Relaxed structures: PbSn3O4

A uniaxial stress strained a sheet of PbSn3O4 along a shortest lattice vector. Positive strain is tensile. The atoms and the rest of the lattice relaxed, so that the only stress is the imposed one.

A sheet of PbSn3O4, relaxed in PBEsol (VASP):
8
Lattice="0 -7.1618 0 4.0656 0 0 0 0 15.3947" pbc="T T F"
Sn 2.033 -5.383 6.471
Sn 2.033 -1.779 6.471
O 0 -5.431 7.489
O 0 -1.731 7.489
O 2.033 -3.581 7.732
O 2.033 0 7.787
Sn 0 0 8.771
Pb 0 -3.581 8.885

A sheet of PbSn3O4, -1.2% uniaxial strain along a shortest lattice vector, relaxed in PBEsol (VASP):
8
Lattice="0 -7.2436 0 4.0166 0 0 0 0 15.3947" pbc="T T F"
Sn 2.008 -5.445 6.468
Sn 2.008 -1.798 6.468
O 0 -5.492 7.513
O 0 -1.751 7.513
O 2.008 -3.622 7.707
O 2.008 0 7.765
Sn 0 0 8.777
Pb 0 -3.622 8.886

A sheet of PbSn3O4, +1.2% uniaxial strain along a shortest lattice vector, relaxed in PBEsol (VASP):
8
Lattice="0 -7.0894 0 4.1142 0 0 0 0 15.3947" pbc="T T F"
Sn 2.057 -5.328 6.476
Sn 2.057 -1.761 6.476
O 0 -5.377 7.468
O 0 -1.712 7.468
O 2.057 -3.545 7.756
O 2.057 0 7.807
Sn 0 0 8.765
Pb 0 -3.545 8.882

A sheet of PbSn3O4, +2.4% uniaxial strain along a shortest lattice vector, relaxed in PBEsol (VASP):
8
Lattice="0 -7.0269 0 4.1629 0 0 0 0 15.3947" pbc="T T F"
Sn 2.081 -5.281 6.481
Sn 2.081 -1.746 6.481
O 0 -5.33 7.448
O 0 -1.697 7.448
O 2.081 -3.513 7.777
O 2.081 0 7.826
Sn 0 0 8.757
Pb 0 -3.513 8.878

A sheet of PbSn3O4, +2.4% uniaxial strain along a shortest lattice vector, other dimensions held, relaxed in PBEsol (VASP):
8
Lattice="0 -7.1621 0 4.1629 0 0 0 0 15.3947" pbc="T T F"
Sn 2.081 -5.385 6.49
Sn 2.081 -1.777 6.49
O 0 -5.435 7.47
O 0 -1.727 7.47
O 2.081 -3.581 7.753
O 2.081 0 7.807
Sn 0 0 8.754
Pb 0 -3.581 8.863
